Computed properties of Sc2IrPt3 (R-3m)

This crystal was modelled from Sc2IrNi3 (R-3m) by replacing Ni by Pt.

How was it computed?
We optimised the atoms and lattice with plane-wave r2SCAN, keeping the symmetry. For comparison we relaxed it with the hybrid HSE06, PBEsol and the machine-learned potential PET-OMat-S.

Computing times, on virtual CPUs of a shared AMD EPYC server
Method | k-points | One run
r2SCAN | 10×10×10 | 74 s on 1 CPU
PBEsol | 10×10×10 | 50 s on 1 CPU
r2SCAN (second run) | 10×10×10 | 40 s on 1 CPU
HSE06 | 8×8×8 | 55 s on 8 CPUs
PET-OMat-S | n/a | under 1 s on 1 CPU
One run is the wall time to compute the 6-atom cell from scratch, at fixed geometry with those k-points, plus any analysis of its bands, orbitals and charges, which differs between methods.

A machine-learned potential finds that this structure, once disturbed, distorts and gains at least 33 meV per atom. HSE06 tends to make a metal's bands too wide and its moments too large, so a GGA is often nearer to measurement. The density of states is a broadened average over interpolated bands, and can be 20% or more from the value at the Fermi level itself.

Where are the atoms?
data_Sc2IrPt3
_symmetry_space_group_name_H-M 'R-3m'
_symmetry_Int_Tables_number 166
_cell_length_a 5.241
_cell_length_b 5.241
_cell_length_c 12.989
_cell_angle_alpha 90
_cell_angle_beta 90
_cell_angle_gamma 120
loop_
_atom_site_label
_atom_site_fract_x
_atom_site_fract_y
_atom_site_fract_z
Sc1 0 0 0.3733
Pt1 0 0.5 0.5
Ir1 0 0 0

What does the calculation predict?
Property | r2SCAN | HSE06 | PBEsol | PET-OMat-S
Formation energy (eV/atom) | −0.940 | −0.986 | −0.861 | −0.886
Volume per atom (Å³) | 17.16 | 17.09 | 16.90 | 17.45
Bulk modulus (GPa) | 206 | 207 | 210 | 185
Density of states within 0.4 eV of E_F (states/eV per atom) | 0.84 | 0.73 | 0.88 | n/a
Shear modulus (GPa) | 85 | 80 | 91 | 85
Debye temperature from elasticity (K) | 318 | 310 | 329 | 319

It has no band gap in r2SCAN. It has none in HSE06 either.

What is known of its stability?
At 0 K, PBEsol finds it unstable, with imaginary vibration at the zone centre (down to 57i cm⁻¹).